Relaxed structures: BeZnGe2As4

In BeZnGe2As4, every As atom was replaced by N or Bi. Each began in the structure of BeZnGe2As4, and the atoms and the lattice relaxed within its symmetry.

BeZnGe2As4 (I-4), relaxed in r2SCAN:
{"group": "I-4", "cell": {"a": 5.53, "c": 11.051}, "sites": [["As", "8g", 0.2362, 0.2369, 0.88], ["Be", "2a", 0, 0, 0], ["Ge", "2b", 0, 0, 0.5], ["Ge", "2c", 0, 0.5, 0.25], ["Zn", "2d", 0, 0.5, 0.75]]}

BeZnGe2As4 (I-4), relaxed in revPBE0:
{"group": "I-4", "cell": {"a": 5.563, "c": 11.106}, "sites": [["As", "8g", 0.2358, 0.7619, 0.1195], ["Be", "2a", 0, 0, 0], ["Ge", "2b", 0, 0, 0.5], ["Ge", "2c", 0, 0.5, 0.25], ["Zn", "2d", 0, 0.5, 0.75]]}

BeZnGe2N4 (I-4), relaxed in PBEsol:
{"group": "I-4", "cell": {"a": 4.346, "c": 8.654}, "sites": [["Be", "2a", 0, 0, 0], ["Ge", "2b", 0, 0, 0.5], ["Ge", "2c", 0, 0.5, 0.25], ["N", "8g", 0.2283, 0.7452, 0.1157], ["Zn", "2d", 0, 0.5, 0.75]]}

BeZnGe2N4 (I-4), relaxed in revPBE0:
{"group": "I-4", "cell": {"a": 4.367, "c": 8.666}, "sites": [["Be", "2a", 0, 0, 0], ["Ge", "2b", 0, 0, 0.5], ["Ge", "2c", 0, 0.5, 0.25], ["N", "8g", 0.2285, 0.7411, 0.1157], ["Zn", "2d", 0, 0.5, 0.75]]}

BeZnGe2Bi4 (I-4), relaxed in PBEsol:
{"group": "I-4", "cell": {"a": 6.154, "c": 12.407}, "sites": [["Be", "2a", 0, 0, 0], ["Bi", "8g", 0.2285, 0.2378, 0.8795], ["Ge", "2b", 0, 0, 0.5], ["Ge", "2c", 0, 0.5, 0.25], ["Zn", "2d", 0, 0.5, 0.75]]}

BeZnGe2Bi4 (I-4), relaxed in HSE06:
{"group": "I-4", "cell": {"a": 6.182, "c": 12.442}, "sites": [["Be", "2a", 0, 0, 0], ["Bi", "8g", 0.2318, 0.2373, 0.8798], ["Ge", "2b", 0, 0, 0.5], ["Ge", "2c", 0, 0.5, 0.25], ["Zn", "2d", 0, 0.5, 0.75]]}
